Relaxed structures: Ca

The outermost plane of Ca on both faces of a (0001) film of Ca was replaced by Sr, Cd or La. The film has 4 atoms in its cell. They relaxed, at the in-plane lattice that an earlier step gave it.

A (0001) film of Ca, about 13 Å thick, relaxed in PBEsol (our DFT code):
4
Lattice="3.8407 0 0 -1.9203 3.3261 0 0 0 22.5983" pbc="T T F"
Ca 1.92 1.109 6.575
Ca 0 2.217 9.691
Ca 1.92 1.109 12.907
Ca 0 2.217 16.024

A (0001) film of Ca, about 13 Å thick, relaxed in r2SCAN (VASP):
4
Lattice="3.8407 0 0 -1.9203 3.3261 0 0 0 22.5983" pbc="T T F"
Ca 1.92 1.109 6.422
Ca 0 2.217 9.643
Ca 1.92 1.109 12.956
Ca 0 2.217 16.177

A (0001) film of Ca, about 13 Å thick, with Sr for the outermost Ca, relaxed in PBEsol (our DFT code):
4
Lattice="3.8407 0 0 -1.9203 3.3261 0 0 0 22.4486" pbc="T T F"
Sr 1.92 1.109 6.289
Ca 0 2.217 9.609
Ca 1.92 1.109 12.839
Sr 0 2.217 16.16

A (0001) film of Ca, about 13 Å thick, with Sr for the outermost Ca, relaxed in r2SCAN (VASP):
4
Lattice="3.8407 0 0 -1.9203 3.3261 0 0 0 22.4486" pbc="T T F"
Sr 1.92 1.109 6.141
Ca 0 2.217 9.569
Ca 1.92 1.109 12.88
Sr 0 2.217 16.308

A (0001) film of Ca, about 13 Å thick, with Cd for the outermost Ca, relaxed in PBEsol (our DFT code):
4
Lattice="3.8407 0 0 -1.9203 3.3261 0 0 0 22.4486" pbc="T T F"
Cd 1.92 1.109 7.346
Ca 0 2.217 9.66
Ca 1.92 1.109 12.789
Cd 0 2.217 15.103

A (0001) film of Ca, about 13 Å thick, with Cd for the outermost Ca, relaxed in r2SCAN (VASP):
4
Lattice="3.8407 0 0 -1.9203 3.3261 0 0 0 22.4486" pbc="T T F"
Cd 1.92 1.109 7.266
Ca 0 2.217 9.626
Ca 1.92 1.109 12.822
Cd 0 2.217 15.182

A (0001) film of Ca, about 13 Å thick, with La for the outermost Ca, relaxed in PBEsol (our DFT code):
4
Lattice="3.8407 0 0 -1.9203 3.3261 0 0 0 22.4486" pbc="T T F"
La 1.92 1.109 6.602
Ca 0 2.217 9.613
Ca 1.92 1.109 12.836
La 0 2.217 15.847

A (0001) film of Ca, about 13 Å thick, with La for the outermost Ca, relaxed in r2SCAN (VASP):
4
Lattice="3.8407 0 0 -1.9203 3.3261 0 0 0 22.4486" pbc="T T F"
La 1.92 1.109 6.375
Ca 0 2.217 9.557
Ca 1.92 1.109 12.892
La 0 2.217 16.074
